Relaxed structures: Ca4AuBi3

In Ca4AuBi3, one Au atom in 4 was replaced by Ag or Hg. All runs used one cell of 32 atoms, in which the atoms and the lattice relaxed.

Ca4AuBi3 (P4/mmm), relaxed in r2SCAN:
{"group": "P4/mmm", "cell": {"a": 5.317, "c": 8.222}, "sites": [["Au", "1c", 0.5, 0.5, 0], ["Bi", "1a", 0, 0, 0], ["Bi", "1b", 0, 0, 0.5], ["Bi", "1d", 0.5, 0.5, 0.5], ["Ca", "4i", 0, 0.5, 0.2354]]}

Ca4AuBi3 (P4/mmm), relaxed in PBEsol:
{"group": "P4/mmm", "cell": {"a": 5.236, "c": 8.182}, "sites": [["Au", "1c", 0.5, 0.5, 0], ["Bi", "1a", 0, 0, 0], ["Bi", "1b", 0, 0, 0.5], ["Bi", "1d", 0.5, 0.5, 0.5], ["Ca", "4i", 0, 0.5, 0.2341]]}

Ca4AuBi3 (P4/mmm), relaxed in r2SCAN+SOC:
{"group": "P4/mmm", "cell": {"a": 5.374, "c": 8.04}, "sites": [["Au", "1c", 0.5, 0.5, 0], ["Bi", "1a", 0, 0, 0], ["Bi", "1b", 0, 0, 0.5], ["Bi", "1d", 0.5, 0.5, 0.5], ["Ca", "4i", 0, 0.5, 0.2379]]}

Ca4AuBi3 (P4/mmm), relaxed in HSE06:
{"group": "P4/mmm", "cell": {"a": 5.317, "c": 8.3}, "sites": [["Au", "1c", 0.5, 0.5, 0], ["Bi", "1a", 0, 0, 0], ["Bi", "1b", 0, 0, 0.5], ["Bi", "1d", 0.5, 0.5, 0.5], ["Ca", "4i", 0, 0.5, 0.2352]]}

Ca4AuBi3 (P4/mmm), relaxed in HISS:
{"group": "P4/mmm", "cell": {"a": 5.321, "c": 8.309}, "sites": [["Au", "1c", 0.5, 0.5, 0], ["Bi", "1a", 0, 0, 0], ["Bi", "1b", 0, 0, 0.5], ["Bi", "1d", 0.5, 0.5, 0.5], ["Ca", "4i", 0, 0.5, 0.2355]]}

Ag substituting for Au in Ca4AuBi3 (P4/mmm), 1 in 4, relaxed in r2SCAN:
{"group": "I4/mmm", "cell": {"a": 10.633, "c": 16.482}, "sites": [["Ag", "2a", 0, 0, 0], ["Au", "2b", 0, 0, 0.5], ["Au", "4c", 0, 0.5, 0], ["Bi", "4d", 0, 0.5, 0.25], ["Bi", "4e", 0, 0, 0.2498], ["Bi", "8f", 0.25, 0.25, 0.25], ["Bi", "8h", 0.2479, 0.2479, 0], ["Ca", "16n", 0, 0.2494, 0.3829], ["Ca", "16n", 0, 0.2527, 0.1194]]}

Ag substituting for Au in Ca4AuBi3 (P4/mmm), 1 in 4, relaxed in PBEsol:
{"group": "I4/mmm", "cell": {"a": 10.475, "c": 16.393}, "sites": [["Ag", "2a", 0, 0, 0], ["Au", "2b", 0, 0, 0.5], ["Au", "4c", 0, 0.5, 0], ["Bi", "4d", 0, 0.5, 0.25], ["Bi", "4e", 0, 0, 0.2496], ["Bi", "8f", 0.25, 0.25, 0.25], ["Bi", "8h", 0.2479, 0.2479, 0], ["Ca", "16n", 0, 0.2495, 0.3835], ["Ca", "16n", 0, 0.253, 0.1188]]}

Ag substituting for Au in Ca4AuBi3 (P4/mmm), 1 in 4, relaxed in r2SCAN+SOC:
{"group": "I4/mmm", "cell": {"a": 10.76, "c": 16.101}, "sites": [["Ag", "2a", 0, 0, 0], ["Au", "2b", 0, 0, 0.5], ["Au", "4c", 0, 0.5, 0], ["Bi", "4d", 0, 0.5, 0.25], ["Bi", "4e", 0, 0, 0.249], ["Bi", "8f", 0.25, 0.25, 0.25], ["Bi", "8h", 0.2481, 0.2481, 0], ["Ca", "16n", 0, 0.249, 0.3815], ["Ca", "16n", 0, 0.2535, 0.1207]]}

Ag substituting for Au in Ca4AuBi3 (P4/mmm), 1 in 4, relaxed in HSE06:
{"group": "I4/mmm", "cell": {"a": 10.64, "c": 16.635}, "sites": [["Ag", "2a", 0, 0, 0], ["Au", "2b", 0, 0, 0.5], ["Au", "4c", 0, 0.5, 0], ["Bi", "4d", 0, 0.5, 0.25], ["Bi", "4e", 0, 0, 0.25], ["Bi", "8f", 0.25, 0.25, 0.25], ["Bi", "8h", 0.2478, 0.2478, 0], ["Ca", "16n", 0, 0.2495, 0.383], ["Ca", "16n", 0, 0.2527, 0.1195]]}

Hg substituting for Au in Ca4AuBi3 (P4/mmm), 1 in 4, relaxed in r2SCAN:
{"group": "I4/mmm", "cell": {"a": 10.625, "c": 16.586}, "sites": [["Au", "2b", 0, 0, 0.5], ["Au", "4c", 0, 0.5, 0], ["Bi", "4d", 0, 0.5, 0.25], ["Bi", "4e", 0, 0, 0.2502], ["Bi", "8f", 0.25, 0.25, 0.25], ["Bi", "8h", 0.2459, 0.2459, 0], ["Ca", "16n", 0, 0.249, 0.3831], ["Ca", "16n", 0, 0.2554, 0.1218], ["Hg", "2a", 0, 0, 0]]}

Hg substituting for Au in Ca4AuBi3 (P4/mmm), 1 in 4, relaxed in PBEsol:
{"group": "I4/mmm", "cell": {"a": 10.473, "c": 16.478}, "sites": [["Au", "2b", 0, 0, 0.5], ["Au", "4c", 0, 0.5, 0], ["Bi", "4d", 0, 0.5, 0.25], ["Bi", "4e", 0, 0, 0.2502], ["Bi", "8f", 0.25, 0.25, 0.25], ["Bi", "8h", 0.2463, 0.2463, 0], ["Ca", "16n", 0, 0.249, 0.3836], ["Ca", "16n", 0, 0.2553, 0.121], ["Hg", "2a", 0, 0, 0]]}

Hg substituting for Au in Ca4AuBi3 (P4/mmm), 1 in 4, relaxed in r2SCAN+SOC:
{"group": "I4/mmm", "cell": {"a": 10.779, "c": 16.115}, "sites": [["Au", "2b", 0, 0, 0.5], ["Au", "4c", 0, 0.5, 0], ["Bi", "4d", 0, 0.5, 0.25], ["Bi", "4e", 0, 0, 0.2491], ["Bi", "8f", 0.25, 0.25, 0.25], ["Bi", "8h", 0.2465, 0.2465, 0], ["Ca", "16n", 0, 0.2488, 0.381], ["Ca", "16n", 0, 0.2565, 0.1232], ["Hg", "2a", 0, 0, 0]]}

Hg substituting for Au in Ca4AuBi3 (P4/mmm), 1 in 4, relaxed in HSE06:
{"group": "I4/mmm", "cell": {"a": 10.654, "c": 16.67}, "sites": [["Au", "2b", 0, 0, 0.5], ["Au", "4c", 0, 0.5, 0], ["Bi", "4d", 0, 0.5, 0.25], ["Bi", "4e", 0, 0, 0.2499], ["Bi", "8f", 0.25, 0.25, 0.25], ["Bi", "8h", 0.2461, 0.2461, 0], ["Ca", "16n", 0, 0.249, 0.3827], ["Ca", "16n", 0, 0.2554, 0.122], ["Hg", "2a", 0, 0, 0]]}

Hg substituting for Au in Ca4AuBi3 (P4/mmm), 1 in 4, relaxed in HISS:
{"group": "I4/mmm", "cell": {"a": 10.665, "c": 16.677}, "sites": [["Au", "2b", 0, 0, 0.5], ["Au", "4c", 0, 0.5, 0], ["Bi", "4d", 0, 0.5, 0.25], ["Bi", "4e", 0, 0, 0.25], ["Bi", "8f", 0.25, 0.25, 0.25], ["Bi", "8h", 0.246, 0.246, 0], ["Ca", "16n", 0, 0.249, 0.3825], ["Ca", "16n", 0, 0.2552, 0.1223], ["Hg", "2a", 0, 0, 0]]}
